Relaxed structures: BaO2

Shear strain was applied to BaO2 between [001] and [100]. The strain is the decrease of the right angle between them, in hundredths of a radian. Only the atoms relaxed in the strained cells.

BaO2 (I4/mmm), relaxed in PBE (VASP):
{"group": "I4/mmm", "cell": {"a": 3.835, "c": 6.918}, "sites": [["Ba", "2a", 0, 0, 0], ["O", "4e", 0, 0, 0.3917]]}

BaO2 (I4/mmm), relaxed in LAK (VASP):
{"group": "I4/mmm", "cell": {"a": 3.855, "c": 6.919}, "sites": [["Ba", "2a", 0, 0, 0], ["O", "4e", 0, 0, 0.3914]]}

BaO2 (I4/mmm), +1.8% shear strain between [001] and [100], relaxed in PBE (VASP):
{"group": "C2/m", "cell": {"a": 7.85, "b": 3.835, "c": 3.835, "beta": 118.21}, "sites": [["Ba", "2a", 0, 0, 0], ["O", "4i", 0.1084, 0.5, 0.6044]]}

BaO2 (I4/mmm), +1.8% shear strain between [001] and [100], relaxed in LAK (VASP):
{"group": "C2/m", "cell": {"a": 7.86, "b": 3.855, "c": 3.855, "beta": 118.33}, "sites": [["Ba", "2a", 0, 0, 0], ["O", "4i", 0.1086, 0.5, 0.6052]]}

BaO2 (I4/mmm), +3.6% shear strain between [001] and [100], relaxed in PBE (VASP):
{"group": "C2/m", "cell": {"a": 7.79, "b": 3.835, "c": 3.835, "beta": 117.41}, "sites": [["Ba", "2a", 0, 0, 0], ["O", "4i", 0.1084, 0.5, 0.6004]]}

BaO2 (I4/mmm), +3.6% shear strain between [001] and [100], relaxed in LAK (VASP):
{"group": "C2/m", "cell": {"a": 7.8, "b": 3.855, "c": 3.855, "beta": 117.54}, "sites": [["Ba", "2a", 0, 0, 0], ["O", "4i", 0.1086, 0.5, 0.602]]}

BaO2 (I4/mmm), +5.4% shear strain between [001] and [100], relaxed in PBE (VASP):
{"group": "C2/m", "cell": {"a": 7.73, "b": 3.835, "c": 3.836, "beta": 116.61}, "sites": [["Ba", "2a", 0, 0, 0], ["O", "4i", 0.1084, 0.5, 0.5966]]}

BaO2 (I4/mmm), +5.4% shear strain between [001] and [100], relaxed in LAK (VASP):
{"group": "C2/m", "cell": {"a": 7.74, "b": 3.855, "c": 3.856, "beta": 116.74}, "sites": [["Ba", "2a", 0, 0, 0], ["O", "4i", 0.1087, 0.5, 0.599]]}
